Crystal record: Y2Hf3TiIr4 (C222)

This crystal was modelled from YTi2Ir2 (I4/mmm) by replacing 75% of the Ti by Hf in an ordered pattern.

r2SCAN: meta-GGA DFT, gave the structure
PBEsol: plane-wave DFT, relaxed for itself
PET-OMat-S: machine-learned potential, relaxed for itself

Computing times, on virtual CPUs of a shared AMD EPYC server
Method | k-points | One run
r2SCAN | 5×6×6 | 98 s on 1 CPU
PBEsol | 5×6×6 | 84 s on 1 CPU
PET-OMat-S | n/a | under 1 s on 1 CPU
One run is the wall time to compute the 10-atom cell from scratch, at fixed geometry with those k-points, plus any analysis of its bands, orbitals and charges, which differs between methods.

The density of states is a broadened average over interpolated bands, and can be 20% or more from the value at the Fermi level itself.

The crystal is orthorhombic (C222). Its primitive cell in fractional coordinates:
a, b, c = 6.221, 6.21, 6.272 Å; α, β, γ = 119.67°, 90°, 90°
Hf 0.75 0.5 0.5
Hf 0.25 0 0.5
Hf 0.75 0 0.5
Ti 0.25 0.5 0.5
Y 0.0086 0 0
Y 0.4914 0.5 0
Ir 0.006 0.389 0.7674
Ir 0.494 0.8784 0.7674
Ir 0.494 0.1216 0.2326
Ir 0.006 0.611 0.2326

Property | Method and value
Formation energy (eV/atom) | r2SCAN gives −0.889, PBEsol gives −0.752, PET-OMat-S gives −0.828
Volume per atom (Å³) | r2SCAN gives 21.05, PBEsol gives 20.61, PET-OMat-S gives 21.27
Bulk modulus (GPa) | PBEsol gives 151, PET-OMat-S gives 136
Density of states within 0.4 eV of E_F (states/eV per atom) | r2SCAN gives 0.78, PBEsol gives 0.81
Shear modulus (GPa) | PBEsol gives 35, PET-OMat-S gives 31
Debye temperature from elasticity (K) | PBEsol gives 207, PET-OMat-S gives 196

It has no band gap in r2SCAN.

At 0 K, r2SCAN finds no imaginary vibration at the zone centre. Its r2SCAN energy of mixing from YTi2Ir2 and YHf2Ir2 in the I4/mmm structure is +12 meV/atom.